Crystal record: Sb5GaN4As2 (P31m)

This crystal was modelled from In5GaN4As2 (P31m; itself made from InN by substitution) by replacing In by Sb.

Structure relaxed by PBEsol in the program VASP. Relaxed separately: the machine-learned potential SevenNet-0 and r2SCAN (VASP).

Computing times, on virtual CPUs of a shared server
Method | k-points | One run
PBEsol (VASP) | 5×5×5 | 4.3 min on 1 CPU
r2SCAN (VASP) | 5×5×5 | 3.1 min on 2 CPUs
SevenNet-0 | n/a | under 1 s on 1 CPU
One run is the wall time to compute the 12-atom cell from scratch, at fixed geometry with those k-points, plus any analysis of its bands, orbitals and charges, which differs between methods.

An atom moved by 1.0 Å as the cell relaxed, so its bonds may not be those that it was built with. The cell's proportions changed by 49% as it relaxed.

{"space_group": "P31m (No. 157)", "abc_angstrom": [5.843, 5.843, 8.057], "angles": [90, 90, 120], "sites": [["N", "3c", 0, 0.668, 0.9928], ["N", "1a", 0, 0, 0.6627], ["Ga", "1a", 0, 0, 0.9253], ["As", "2b", 0.3333, 0.6667, 0.7101], ["Sb", "3c", 0, 0.6945, 0.5082], ["Sb", "2b", 0.3333, 0.6667, 0.1043]]}

Ga has 4 N at 2.01 to 2.12 Å.

Property | PBEsol | SevenNet-0 | r2SCAN
Band gap (eV) | 0.00 | n/a | 0.12
Formation energy (eV/atom) | 0.348 | 0.351 | n/a
Volume per atom (Å³) | 19.85 | 21.53 | 21.11
Highest TO phonon at Γ (cm⁻¹) | 559 | 500 | 579

It has no band gap in PBEsol. Local-orbital BLYP in the program SIESTA has no result, as it relaxes the crystal to another structure.

At 0 K, PBEsol finds no imaginary vibration at the zone centre, though SevenNet-0 finds it unstable, with imaginary vibration at the zone centre (down to 36i cm⁻¹). In PBEsol it is unstable against its elements.